Relaxed structures: GeSn2N4

A uniaxial stress strained GeSn2N4 along [001]. Positive strain is tensile. Indices refer to the conventional cell of the ordered crystal (P21/m). On the hexagonal axes of the simpler crystal in which Sn and Ge aren't told apart, [001] is of the type <11-20>. The atoms and the rest of the lattice relaxed, so that the only stress is the imposed one.

GeSn2N4 (P21/m), -1.5% uniaxial strain along [001], relaxed in r2SCAN (VASP):
{"group": "P2_1/m", "cell": {"a": 8.486, "b": 3.319, "c": 8.568, "beta": 118.59}, "sites": [["Ge", "2e", 0.246, 0.25, 0.4185], ["N", "2e", 0.0001, 0.25, 0.3219], ["N", "2e", 0.3032, 0.75, 0.349], ["N", "2e", 0.3212, 0.25, 0.0189], ["N", "2e", 0.3312, 0.25, 0.6589], ["Sn", "2e", 0.1516, 0.25, 0.7509], ["Sn", "2e", 0.4014, 0.75, 0.1715]]}

GeSn2N4 (P21/m), -1.5% uniaxial strain along [001], relaxed in PBEsol (VASP):
{"group": "P2_1/m", "cell": {"a": 8.477, "b": 3.316, "c": 8.54, "beta": 118.43}, "sites": [["Ge", "2e", 0.249, 0.25, 0.4177], ["N", "2e", 0.0028, 0.25, 0.3231], ["N", "2e", 0.3056, 0.75, 0.3475], ["N", "2e", 0.3231, 0.25, 0.0154], ["N", "2e", 0.3309, 0.25, 0.6581], ["Sn", "2e", 0.149, 0.25, 0.7477], ["Sn", "2e", 0.4032, 0.75, 0.1683]]}

GeSn2N4 (P21/m), +1.5% uniaxial strain along [001], relaxed in r2SCAN (VASP):
{"group": "P2_1/m", "cell": {"a": 8.525, "b": 3.306, "c": 8.672, "beta": 118.88}, "sites": [["Ge", "2e", 0.1712, 0.75, 0.764], ["N", "2e", 0.0441, 0.25, 0.7073], ["N", "2e", 0.3105, 0.25, 0.3293], ["N", "2e", 0.3238, 0.75, 0.6709], ["N", "2e", 0.3259, 0.75, 0.0041], ["Sn", "2e", 0.2318, 0.75, 0.4064], ["Sn", "2e", 0.4089, 0.25, 0.1561]]}

GeSn2N4 (P21/m), +1.5% uniaxial strain along [001], relaxed in PBEsol (VASP):
{"group": "P2_1/m", "cell": {"a": 8.5, "b": 3.302, "c": 8.666, "beta": 118.83}, "sites": [["Ge", "2e", 0.1679, 0.75, 0.7619], ["N", "2e", 0.0409, 0.25, 0.7066], ["N", "2e", 0.3156, 0.25, 0.3304], ["N", "2e", 0.3225, 0.75, 0.6704], ["N", "2e", 0.3263, 0.75, 0.0017], ["Sn", "2e", 0.236, 0.75, 0.4071], ["Sn", "2e", 0.4108, 0.25, 0.154]]}

GeSn2N4 (P21/m), +3% uniaxial strain along [001], relaxed in r2SCAN (VASP):
{"group": "P2_1/m", "cell": {"a": 8.504, "b": 3.3, "c": 8.652, "beta": 117.71}, "sites": [["Ge", "2e", 0.1707, 0.75, 0.7687], ["N", "2e", 0.0433, 0.25, 0.7121], ["N", "2e", 0.3133, 0.25, 0.3323], ["N", "2e", 0.3222, 0.75, 0.6719], ["N", "2e", 0.3278, 0.75, 0.0057], ["Sn", "2e", 0.2319, 0.75, 0.4083], ["Sn", "2e", 0.4127, 0.25, 0.1579]]}

GeSn2N4 (P21/m), +3% uniaxial strain along [001], relaxed in PBEsol (VASP):
{"group": "P2_1/m", "cell": {"a": 8.48, "b": 3.296, "c": 8.641, "beta": 117.65}, "sites": [["Ge", "2e", 0.1676, 0.75, 0.767], ["N", "2e", 0.0403, 0.25, 0.7124], ["N", "2e", 0.3183, 0.25, 0.3333], ["N", "2e", 0.3205, 0.75, 0.671], ["N", "2e", 0.329, 0.75, 0.0035], ["Sn", "2e", 0.2357, 0.75, 0.4085], ["Sn", "2e", 0.4151, 0.25, 0.156]]}

GeSn2N4 (P21/m), +3% uniaxial strain along [001], other dimensions held, relaxed in r2SCAN (VASP):
{"group": "P2_1/m", "cell": {"a": 8.607, "b": 3.312, "c": 8.762, "beta": 118.56}, "sites": [["Ge", "2e", 0.1747, 0.75, 0.7675], ["N", "2e", 0.0465, 0.25, 0.7085], ["N", "2e", 0.3077, 0.25, 0.3302], ["N", "2e", 0.3251, 0.75, 0.6722], ["N", "2e", 0.3261, 0.75, 0.0064], ["Sn", "2e", 0.2285, 0.75, 0.4076], ["Sn", "2e", 0.4081, 0.25, 0.159]]}

GeSn2N4 (P21/m), +3% uniaxial strain along [001], other dimensions held, relaxed in PBEsol (VASP):
{"group": "P2_1/m", "cell": {"a": 8.579, "b": 3.308, "c": 8.759, "beta": 118.52}, "sites": [["Ge", "2e", 0.1717, 0.75, 0.7657], ["N", "2e", 0.0437, 0.25, 0.7079], ["N", "2e", 0.3123, 0.25, 0.3315], ["N", "2e", 0.3241, 0.75, 0.672], ["N", "2e", 0.3263, 0.75, 0.0043], ["Sn", "2e", 0.2323, 0.75, 0.4084], ["Sn", "2e", 0.4095, 0.25, 0.1571]]}
